Computed properties of Zn3Ag3AsP2 (P-6)

Zn3Ag3AsP2 was built from CaAgAs (P-62m) by replacing 66.7% of the As by P in an ordered pattern, then replacing Ca by Zn.

How was it computed?
The geometry is from PBEsol (VASP, 450 eV cutoff) under symmetry constraints. Values from the machine-learned potential PET-OMAD-S follow a separate relaxation.

Computing times, on virtual CPUs of a shared server
Method | k-points | One run
PBEsol (VASP) | 5×5×7 | 1.9 min on 1 CPU
PET-OMAD-S | n/a | under 1 s on 1 CPU
One run is the wall time to compute the 9-atom cell from scratch, at fixed geometry with those k-points, plus any analysis of its bands, orbitals and charges, which differs between methods.

A machine-learned potential finds that this structure, once disturbed, distorts and gains at least 122 meV per atom. The density of states is a broadened average over interpolated bands, and can be 20% or more from the value at the Fermi level itself. The formation energy's elemental references include orthorhombic P.

Where are the atoms?
The crystal is hexagonal, P-6 (No. 174), with a = 6.801 Å, c = 3.756 Å. Its sites are Zn 3k (0.0131, 0.6164, 1/2); P 1b (0, 0, 1/2), 1c (1/3, 2/3, 0); As 1e (2/3, 1/3, 0); Ag 3j (0.0124, 0.2670, 0).

What is known of its stability?
At 0 K, PET-OMAD-S finds it unstable, with imaginary vibration at the zone centre (down to 107i cm⁻¹). In PBEsol it is unstable against its elements.

What does the calculation predict?
Property | PBEsol | PET-OMAD-S
Formation energy (eV/atom) | 0.163 | 0.164
Volume per atom (Å³) | 16.72 | 16.67
Density of states at E_F (states/eV per atom) | 0.29 | n/a

It has no band gap in PBEsol.